Relaxed structures: In2Al6As3Sb5

In In2Al6As3Sb5, one Sb atom in 15 (site 5 of 5) was replaced by Si, Ge or Te. All runs used one cell of 48 atoms, in which the atoms and the lattice relaxed.

In2Al6As3Sb5 (R3m), relaxed in r2SCAN:
{"group": "R3m", "cell": {"a": 4.306, "c": 84.569}, "sites": [["Al", "3a", 0, 0, 0.1262], ["Al", "3a", 0, 0, 0.2476], ["Al", "3a", 0, 0, 0.6234], ["Al", "3a", 0, 0, 0.7504], ["Al", "3a", 0, 0, 0.8767], ["Al", "3a", 0, 0, 0.9993], ["As", "3a", 0, 0, 0.2184], ["As", "3a", 0, 0, 0.3408], ["As", "3a", 0, 0, 0.8477], ["In", "3a", 0, 0, 0.372], ["In", "3a", 0, 0, 0.5038], ["Sb", "3a", 0, 0, 0.0946], ["Sb", "3a", 0, 0, 0.4703], ["Sb", "3a", 0, 0, 0.5919], ["Sb", "3a", 0, 0, 0.719], ["Sb", "3a", 0, 0, 0.9677]]}

Si substituting for Sb (site 5 of 5) in In2Al6As3Sb5 (R3m), 1 in 15, relaxed in r2SCAN:
48
Lattice="-0.0012 -7.4177 -0.0006 -6.4221 3.7078 0.0011 2.1444 -1.2381 -28.192" pbc="T T T"
As -4.271 -2.471 -27.627
As -0.004 -2.471 -27.628
As -2.137 1.226 -27.627
In -4.272 -2.471 -25.014
In -0.005 -2.47 -25.014
In -2.138 1.226 -25.014
Sb 0.008 -7.417 -23.778
Sb -2.137 -3.718 -23.777
Sb -4.283 0 -23.776
Al -2.141 -3.71 -21.122
Al -4.281 -0.001 -21.121
Al 0.001 0 -21.122
Sb 0 -4.946 -20.186
Sb -2.14 -1.237 -20.187
Sb -4.28 2.471 -20.185
Al 0 -4.946 -17.509
Al -2.14 -1.237 -17.51
Al -4.28 2.471 -17.508
Sb -4.28 -2.474 -16.586
Sb 0.001 -2.474 -16.587
Sb -2.139 1.235 -16.586
In -4.281 -2.473 -13.751
In 0.002 -2.474 -13.752
In -2.14 1.235 -13.751
As -2.14 -3.71 -12.851
As 0.002 -0.001 -12.851
As -4.28 -0.002 -12.845
Al -2.139 -3.71 -10.393
Al -4.28 -0.002 -10.386
Al 0.002 -0.001 -10.393
As -4.28 -4.944 -9.689
As -0.001 -4.948 -9.69
As -2.136 -1.24 -9.689
Al 0.001 -4.946 -7.213
Al -2.14 -1.237 -7.213
Al -4.28 2.47 -7.212
Sb -4.28 -2.47 -6.259
Sb 0.007 -2.477 -6.259
Sb -2.142 1.232 -6.259
Al 0.151 -2.56 -3.577
Al -4.282 -2.299 -3.576
Al -2.292 1.149 -3.576
Sb -2.14 -3.71 -2.777
Sb 0.002 -0.001 -2.777
Si -4.28 -0.002 -2.722
Al -4.282 0 -0.273
Al -2.142 -3.709 -0.124
Al 0 0 -0.124

Si substituting for Sb (site 5 of 5) in In2Al6As3Sb5 (R3m), 1 in 15, relaxed in PBEsol (doubtful: it relaxed to a cell whose proportions differ from the given one's by over 8%):
48
Lattice="-0.0011 -7.3953 -0.0005 -6.4029 3.6967 0.0009 2.1374 -1.2341 -28.0884" pbc="T T T"
As -4.257 -2.463 -27.535
As -0.005 -2.463 -27.535
As -2.13 1.22 -27.535
In -4.259 -2.464 -24.93
In -0.004 -2.463 -24.93
In -2.131 1.222 -24.93
Sb 0.009 -7.395 -23.696
Sb -2.13 -3.707 -23.695
Sb -4.27 0 -23.695
Al -2.134 -3.699 -21.048
Al -4.268 -0.001 -21.047
Al 0.002 0 -21.048
Sb 0.001 -4.931 -20.111
Sb -2.133 -1.234 -20.112
Sb -4.267 2.464 -20.11
Al 0 -4.931 -17.443
Al -2.134 -1.234 -17.444
Al -4.268 2.464 -17.442
Sb -4.268 -2.466 -16.519
Sb 0.001 -2.466 -16.519
Sb -2.133 1.231 -16.519
In -4.269 -2.465 -13.7
In 0.001 -2.466 -13.7
In -2.135 1.231 -13.7
As -2.134 -3.698 -12.806
As -4.268 -0.001 -12.8
As 0.001 0 -12.806
Al -2.134 -3.698 -10.348
Al -4.268 -0.001 -10.341
Al 0.001 0 -10.348
As -4.269 -4.928 -9.657
As -0.003 -4.933 -9.657
As -2.131 -1.235 -9.657
Al 0.002 -4.93 -7.183
Al -2.136 -1.232 -7.182
Al -4.268 2.462 -7.182
Sb -4.268 -2.464 -6.23
Sb 0.004 -2.467 -6.23
Sb -2.135 1.23 -6.23
Al 0.152 -2.553 -3.556
Al -4.269 -2.291 -3.556
Al -2.286 1.145 -3.556
Sb -2.134 -3.699 -2.774
Sb 0.001 -0.001 -2.774
Si -4.267 -0.002 -2.711
Al -4.268 -0.001 -0.269
Al -2.134 -3.698 -0.126
Al 0.001 0 -0.126

Ge substituting for Sb (site 5 of 5) in In2Al6As3Sb5 (R3m), 1 in 15, relaxed in r2SCAN:
48
Lattice="-0.0012 -7.4203 -0.0005 -6.4243 3.7091 0.001 2.1448 -1.2383 -28.2045" pbc="T T T"
As -4.275 -2.473 -27.63
As -0.003 -2.472 -27.631
As -2.138 1.228 -27.63
In -4.277 -2.473 -25.015
In -0.002 -2.473 -25.016
In -2.139 1.231 -25.015
Sb 0.005 -7.421 -23.784
Sb -2.138 -3.715 -23.783
Sb -4.282 -0.002 -23.783
Al -2.141 -3.711 -21.129
Al -4.283 -0.001 -21.128
Al 0.001 0 -21.129
Sb 0 -4.948 -20.194
Sb -2.14 -1.238 -20.194
Sb -4.282 2.472 -20.193
Al 0 -4.948 -17.517
Al -2.141 -1.238 -17.517
Al -4.282 2.472 -17.516
Sb -4.282 -2.475 -16.594
Sb 0.001 -2.474 -16.595
Sb -2.14 1.235 -16.594
In -4.282 -2.474 -13.76
In 0.001 -2.474 -13.76
In -2.141 1.235 -13.76
As -2.141 -3.711 -12.859
As -4.282 -0.002 -12.855
As 0.002 -0.001 -12.859
Al -2.14 -3.712 -10.402
Al -4.281 -0.002 -10.396
Al 0.002 -0.001 -10.402
As -4.282 -4.946 -9.698
As -0.001 -4.95 -9.699
As -2.137 -1.24 -9.698
Al 0.002 -4.947 -7.223
Al -2.142 -1.237 -7.222
Al -4.281 2.471 -7.222
Sb -4.281 -2.472 -6.27
Sb 0.005 -2.477 -6.271
Sb -2.142 1.233 -6.27
Al 0.139 -2.554 -3.591
Al -4.284 -2.314 -3.59
Al -2.281 1.157 -3.59
Sb -2.141 -3.711 -2.774
Sb 0.001 -0.001 -2.774
Ge -4.281 -0.002 -2.718
Al -4.284 0 -0.251
Al -2.143 -3.71 -0.117
Al -0.001 0 -0.117

Ge substituting for Sb (site 5 of 5) in In2Al6As3Sb5 (R3m), 1 in 15, relaxed in PBEsol (doubtful: it relaxed to a cell whose proportions differ from the given one's by over 8%):
48
Lattice="-0.001 -7.3983 -0.0004 -6.4056 3.6983 0.0008 2.1377 -1.2342 -28.1031" pbc="T T T"
As -4.261 -2.465 -27.539
As -0.004 -2.464 -27.539
As -2.132 1.223 -27.539
In -4.265 -2.466 -24.932
In -0.001 -2.466 -24.933
In -2.132 1.228 -24.932
Sb 0.005 -7.399 -23.703
Sb -2.132 -3.704 -23.703
Sb -4.269 -0.002 -23.702
Al -2.135 -3.7 -21.055
Al -4.27 -0.001 -21.055
Al 0.001 -0.001 -21.055
Sb 0.001 -4.933 -20.12
Sb -2.134 -1.234 -20.12
Sb -4.269 2.465 -20.119
Al 0 -4.933 -17.452
Al -2.135 -1.234 -17.452
Al -4.27 2.465 -17.451
Sb -4.27 -2.467 -16.529
Sb 0.001 -2.467 -16.529
Sb -2.135 1.232 -16.529
In -4.271 -2.466 -13.71
In 0 -2.466 -13.71
In -2.136 1.232 -13.71
As -2.136 -3.7 -12.816
As -4.27 -0.001 -12.811
As 0 0 -12.816
Al -2.135 -3.7 -10.358
Al -4.27 -0.001 -10.353
Al 0.001 0 -10.358
As -4.271 -4.931 -9.668
As -0.002 -4.934 -9.668
As -2.132 -1.235 -9.668
Al 0.002 -4.931 -7.194
Al -2.138 -1.232 -7.194
Al -4.27 2.462 -7.193
Sb -4.27 -2.466 -6.243
Sb 0.002 -2.467 -6.244
Sb -2.135 1.232 -6.243
Al 0.138 -2.546 -3.572
Al -4.271 -2.308 -3.572
Al -2.273 1.153 -3.572
Sb -2.134 -3.7 -2.77
Sb 0.001 -0.001 -2.77
Ge -4.269 -0.002 -2.707
Al -4.27 -0.001 -0.245
Al -2.135 -3.7 -0.118
Al 0 0 -0.118

Te substituting for Sb (site 5 of 5) in In2Al6As3Sb5 (R3m), 1 in 15, relaxed in r2SCAN:
48
Lattice="-0.0032 -7.4798 -0.0013 -6.4729 3.7371 0.0026 2.1661 -1.2506 -28.1335" pbc="T T T"
Al -2.15 -1.253 -28.064
As -4.307 -2.5 -27.519
As 0.008 -2.498 -27.521
As -2.148 1.239 -27.519
In -4.304 -2.496 -24.859
In 0.001 -2.494 -24.861
In -2.15 1.235 -24.859
Sb 0.01 -7.483 -23.723
Sb -2.151 -3.751 -23.722
Sb -4.312 -0.004 -23.72
Al 0.002 -7.481 -21.063
Al -2.156 -3.744 -21.062
Al -4.314 -0.003 -21.06
Sb 0.002 -4.989 -20.15
Sb -2.154 -1.25 -20.153
Sb -4.311 2.489 -20.148
Al 0.002 -4.989 -17.471
Al -2.154 -1.25 -17.473
Al -4.31 2.489 -17.468
Sb -4.311 -2.498 -16.565
Sb 0.005 -2.497 -16.566
Sb -2.152 1.242 -16.565
In -4.316 -2.495 -13.726
In 0 -2.494 -13.727
In -2.157 1.244 -13.726
As -2.157 -3.742 -12.853
As 0.002 -0.001 -12.853
As -4.314 -0.003 -12.847
Al -2.157 -3.742 -10.404
Al -4.314 -0.003 -10.397
Al 0.003 -0.002 -10.404
As -4.315 -4.988 -9.714
As -0.001 -4.99 -9.715
As -2.153 -1.251 -9.713
Al -4.313 -4.983 -7.263
Al -0.005 -4.994 -7.264
Al -2.146 -1.255 -7.263
Sb -4.312 -2.486 -6.334
Sb 0.016 -2.503 -6.336
Sb -2.162 1.236 -6.334
Al -2.102 -6.198 -3.695
Al -4.319 -2.564 -3.694
Al -0.061 -2.458 -3.696
Sb -2.159 -3.74 -2.694
Te -4.315 -0.002 -2.728
Sb 0 -0.001 -2.694
Al -2.159 -3.741 -0.008
Al 0 0 -0.008

Te substituting for Sb (site 5 of 5) in In2Al6As3Sb5 (R3m), 1 in 15, relaxed in PBEsol (doubtful: it relaxed to a cell whose proportions differ from the given one's by over 8%):
48
Lattice="-0.0031 -7.4559 -0.0016 -6.4523 3.7252 0.0031 2.1609 -1.2476 -28.0304" pbc="T T T"
Al -2.141 -1.25 -27.957
As -2.142 -6.22 -27.42
As -4.292 -2.494 -27.419
As 0.012 -2.493 -27.421
In -4.287 -2.488 -24.771
In 0.001 -2.487 -24.773
In -2.141 1.228 -24.771
Sb 0.013 -7.459 -23.64
Sb -2.142 -3.742 -23.638
Sb -4.297 -0.005 -23.636
Al 0.003 -7.458 -20.988
Al -2.148 -3.733 -20.987
Al -4.299 -0.004 -20.984
Sb 0.004 -4.974 -20.076
Sb -2.146 -1.247 -20.08
Sb -4.296 2.48 -20.073
Al 0.003 -4.974 -17.406
Al -2.146 -1.247 -17.408
Al -4.296 2.48 -17.402
Sb -4.296 -2.49 -16.499
Sb 0.006 -2.489 -16.5
Sb -2.144 1.237 -16.499
In -4.302 -2.487 -13.676
In 0.001 -2.486 -13.678
In -2.15 1.24 -13.676
As -2.15 -3.731 -12.811
As -4.3 -0.003 -12.804
As 0.003 -0.001 -12.811
Al -2.15 -3.73 -10.361
Al -4.3 -0.003 -10.352
Al 0.003 -0.002 -10.361
As -4.301 -4.972 -9.688
As -0.001 -4.974 -9.69
As -2.145 -1.247 -9.688
Al -4.299 -4.964 -7.238
Al -0.006 -4.98 -7.24
Al -2.136 -1.253 -7.238
Sb -4.297 -2.476 -6.313
Sb 0.019 -2.497 -6.315
Sb -2.157 1.231 -6.313
Al -2.099 -6.18 -3.681
Al -4.306 -2.552 -3.679
Al -0.059 -2.452 -3.681
Sb -2.153 -3.728 -2.674
Te -4.302 -0.002 -2.71
Sb -0.001 0 -2.674
Al -2.152 -3.73 0.002
Al -6.451 3.725 0.005
